Relaxed structures: Sn3Si5

In Sn3Si5, one Si atom in 20 (site 4 of 5) was replaced by P or Ga. All runs used one cell of 32 atoms, in which the atoms and the lattice relaxed.

P substituting for Si (site 4 of 5) in Sn3Si5 (P3m1), 1 in 20, relaxed in PBEsol (VASP):
{"group": "P3m1", "cell": {"a": 8.154, "c": 13.7}, "sites": [["P", "1a", 0, 0, 0.7106], ["Si", "1a", 0, 0, 0.0112], ["Si", "1a", 0, 0, 0.5417], ["Si", "1c", "2/3", "1/3", 0.4866], ["Si", "1c", "2/3", "1/3", 0.9717], ["Si", "3d", 0.0015, 0.5007, 0.0138], ["Si", "3d", 0.1658, 0.3316, 0.4936], ["Si", "3d", 0.1667, 0.3333, 0.9669], ["Si", "3d", 0.5011, 0.0022, 0.5347], ["Si", "3d", 0.5033, 0.0066, 0.7058], ["Sn", "1a", 0, 0, 0.1997], ["Sn", "1c", "2/3", "1/3", 0.2981], ["Sn", "1c", "2/3", "1/3", 0.7824], ["Sn", "3d", 0.0058, 0.5029, 0.2032], ["Sn", "3d", 0.1639, 0.3279, 0.3045], ["Sn", "3d", 0.1703, 0.3406, 0.7767]]}

Ga substituting for Si (site 4 of 5) in Sn3Si5 (P3m1), 1 in 20, relaxed in PBEsol (VASP):
{"group": "P3m1", "cell": {"a": 8.135, "c": 13.863}, "sites": [["Ga", "1a", 0, 0, 0.7033], ["Si", "1a", 0, 0, 0.0173], ["Si", "1a", 0, 0, 0.5324], ["Si", "1c", "2/3", "1/3", 0.4923], ["Si", "1c", "2/3", "1/3", 0.9642], ["Si", "3d", 0.002, 0.501, 0.5397], ["Si", "3d", 0.0054, 0.5027, 0.7108], ["Si", "3d", 0.1668, 0.3337, 0.9676], ["Si", "3d", 0.167, 0.334, 0.4868], ["Si", "3d", 0.5006, 0.0013, 0.015], ["Sn", "1a", 0, 0, 0.2047], ["Sn", "1c", "2/3", "1/3", 0.3054], ["Sn", "1c", "2/3", "1/3", 0.7753], ["Sn", "3d", 0.164, 0.3281, 0.7801], ["Sn", "3d", 0.1692, 0.3384, 0.3004], ["Sn", "3d", 0.5025, 0.005, 0.2014]]}
